Relaxed structures: YScMn2O6

In YScMn2O6, every Mn atom was replaced by V or Fe. Each began in the structure of YScMn2O6, and the atoms and the lattice relaxed within its symmetry.

YScMn2O6 (P-3m1), spin-polarized, not the ground state, unstable to distortion according to a learned potential, relaxed in PBE (VASP):
{"group": "P-3m1", "cell": {"a": 3.508, "c": 11.323}, "sites": [["Mn", "2d", "1/3", "2/3", 0.2412], ["O", "2c", 0, 0, 0.2378], ["O", "2d", "1/3", "2/3", 0.0757], ["O", "2d", "1/3", "2/3", 0.4097], ["Sc", "1a", 0, 0, 0], ["Y", "1b", 0, 0, 0.5]]}
